Relaxed structures: Ca2RuCoSn4

Biaxial strain was applied to Ca2RuCoSn4 in the (001) plane. Positive strain is tensile. Indices refer to the conventional cell of the ordered crystal (Amm2). The atoms and the rest of the lattice relaxed, so that the only stress is the imposed one.

Ca2RuCoSn4 (Amm2), relaxed in PBEsol:
{"group": "Amm2", "cell": {"a": 7.378, "b": 4.245, "c": 10.807}, "sites": [["Ca", "2a", 0, 0, 0.9983], ["Ca", "2b", 0.5, 0, 0.8698], ["Co", "2b", 0.5, 0, 0.1454], ["Ru", "2a", 0, 0, 0.7214], ["Sn", "4c", 0.2088, 0, 0.2852], ["Sn", "4c", 0.3035, 0, 0.5804]]}

Ca2RuCoSn4 (Amm2), relaxed in HSE06:
{"group": "Amm2", "cell": {"a": 7.512, "b": 4.218, "c": 10.853}, "sites": [["Ca", "2a", 0, 0, 0.9961], ["Ca", "2b", 0.5, 0, 0.8722], ["Co", "2b", 0.5, 0, 0.1463], ["Ru", "2a", 0, 0, 0.7196], ["Sn", "4c", 0.2086, 0, 0.2834], ["Sn", "4c", 0.3039, 0, 0.5827]]}

Ca2RuCoSn4 (Amm2), +0.5% biaxial strain in the (001) plane, relaxed in r2SCAN:
{"group": "Amm2", "cell": {"a": 7.46, "b": 4.29, "c": 10.915}, "sites": [["Ca", "2a", 0, 0, 0.9974], ["Ca", "2b", 0.5, 0, 0.8706], ["Co", "2b", 0.5, 0, 0.1456], ["Ru", "2a", 0, 0, 0.7214], ["Sn", "4c", 0.2078, 0, 0.2834], ["Sn", "4c", 0.3042, 0, 0.5822]]}

Ca2RuCoSn4 (Amm2), +0.5% biaxial strain in the (001) plane, relaxed in PBEsol:
{"group": "Amm2", "cell": {"a": 7.415, "b": 4.266, "c": 10.767}, "sites": [["Ca", "2a", 0, 0, 0.9985], ["Ca", "2b", 0.5, 0, 0.8697], ["Co", "2b", 0.5, 0, 0.1453], ["Ru", "2a", 0, 0, 0.7216], ["Sn", "4c", 0.2084, 0, 0.2848], ["Sn", "4c", 0.3037, 0, 0.5807]]}

Ca2RuCoSn4 (Amm2), +0.5% biaxial strain in the (001) plane, relaxed in HSE06:
{"group": "Amm2", "cell": {"a": 7.551, "b": 4.239, "c": 10.811}, "sites": [["Ca", "2a", 0, 0, 0.9963], ["Ca", "2b", 0.5, 0, 0.8719], ["Co", "2b", 0.5, 0, 0.1462], ["Ru", "2a", 0, 0, 0.7198], ["Sn", "4c", 0.208, 0, 0.283], ["Sn", "4c", 0.304, 0, 0.5829]]}

Ca2RuCoSn4 (Amm2), +1% biaxial strain in the (001) plane, relaxed in r2SCAN:
{"group": "Amm2", "cell": {"a": 7.498, "b": 4.312, "c": 10.876}, "sites": [["Ca", "2a", 0, 0, 0.9975], ["Ca", "2b", 0.5, 0, 0.8705], ["Co", "2b", 0.5, 0, 0.1455], ["Ru", "2a", 0, 0, 0.7215], ["Sn", "4c", 0.2075, 0, 0.2831], ["Sn", "4c", 0.3043, 0, 0.5824]]}

Ca2RuCoSn4 (Amm2), +1% biaxial strain in the (001) plane, relaxed in PBEsol:
{"group": "Amm2", "cell": {"a": 7.452, "b": 4.288, "c": 10.729}, "sites": [["Ca", "2a", 0, 0, 0.9986], ["Ca", "2b", 0.5, 0, 0.8697], ["Co", "2b", 0.5, 0, 0.1453], ["Ru", "2a", 0, 0, 0.7217], ["Sn", "4c", 0.208, 0, 0.2845], ["Sn", "4c", 0.3038, 0, 0.581]]}

Ca2RuCoSn4 (Amm2), +1% biaxial strain in the (001) plane, relaxed in HSE06:
{"group": "Amm2", "cell": {"a": 7.588, "b": 4.26, "c": 10.77}, "sites": [["Ca", "2a", 0, 0, 0.9965], ["Ca", "2b", 0.5, 0, 0.8718], ["Co", "2b", 0.5, 0, 0.1462], ["Ru", "2a", 0, 0, 0.72], ["Sn", "4c", 0.2075, 0, 0.2827], ["Sn", "4c", 0.3041, 0, 0.5831]]}

Ca2RuCoSn4 (Amm2), +1.5% biaxial strain in the (001) plane, relaxed in r2SCAN:
{"group": "Amm2", "cell": {"a": 7.535, "b": 4.333, "c": 10.837}, "sites": [["Ca", "2a", 0, 0, 0.9975], ["Ca", "2b", 0.5, 0, 0.8705], ["Co", "2b", 0.5, 0, 0.1455], ["Ru", "2a", 0, 0, 0.7216], ["Sn", "4c", 0.2071, 0, 0.2828], ["Sn", "4c", 0.3043, 0, 0.5827]]}

Ca2RuCoSn4 (Amm2), +1.5% biaxial strain in the (001) plane, relaxed in PBEsol:
{"group": "Amm2", "cell": {"a": 7.489, "b": 4.309, "c": 10.692}, "sites": [["Ca", "2a", 0, 0, 0.9986], ["Ca", "2b", 0.5, 0, 0.8697], ["Co", "2b", 0.5, 0, 0.1453], ["Ru", "2a", 0, 0, 0.7218], ["Sn", "4c", 0.2076, 0, 0.2842], ["Sn", "4c", 0.3039, 0, 0.5812]]}

Ca2RuCoSn4 (Amm2), +1.5% biaxial strain in the (001) plane, relaxed in HSE06:
{"group": "Amm2", "cell": {"a": 7.626, "b": 4.281, "c": 10.731}, "sites": [["Ca", "2a", 0, 0, 0.9967], ["Ca", "2b", 0.5, 0, 0.8717], ["Co", "2b", 0.5, 0, 0.1462], ["Ru", "2a", 0, 0, 0.7201], ["Sn", "4c", 0.207, 0, 0.2824], ["Sn", "4c", 0.3042, 0, 0.5833]]}

Ca2RuCoSn4 (Amm2), +1.5% biaxial strain in the (001) plane, other dimensions held, relaxed in r2SCAN:
{"group": "Amm2", "cell": {"a": 7.535, "b": 4.333, "c": 10.954}, "sites": [["Ca", "2a", 0, 0, 0.997], ["Ca", "2b", 0.5, 0, 0.871], ["Co", "2b", 0.5, 0, 0.1458], ["Ru", "2a", 0, 0, 0.7214], ["Sn", "4c", 0.207, 0, 0.2821], ["Sn", "4c", 0.3044, 0, 0.5834]]}

Ca2RuCoSn4 (Amm2), +1.5% biaxial strain in the (001) plane, other dimensions held, relaxed in PBEsol:
{"group": "Amm2", "cell": {"a": 7.489, "b": 4.309, "c": 10.806}, "sites": [["Ca", "2a", 0, 0, 0.9981], ["Ca", "2b", 0.5, 0, 0.8702], ["Co", "2b", 0.5, 0, 0.1455], ["Ru", "2a", 0, 0, 0.7216], ["Sn", "4c", 0.2075, 0, 0.2835], ["Sn", "4c", 0.3039, 0, 0.5819]]}

Ca2RuCoSn4 (Amm2), +1.5% biaxial strain in the (001) plane, other dimensions held, relaxed in HSE06:
{"group": "Amm2", "cell": {"a": 7.626, "b": 4.281, "c": 10.853}, "sites": [["Ca", "2a", 0, 0, 0.9961], ["Ca", "2b", 0.5, 0, 0.8723], ["Co", "2b", 0.5, 0, 0.1465], ["Ru", "2a", 0, 0, 0.7198], ["Sn", "4c", 0.2069, 0, 0.2817], ["Sn", "4c", 0.3041, 0, 0.5841]]}
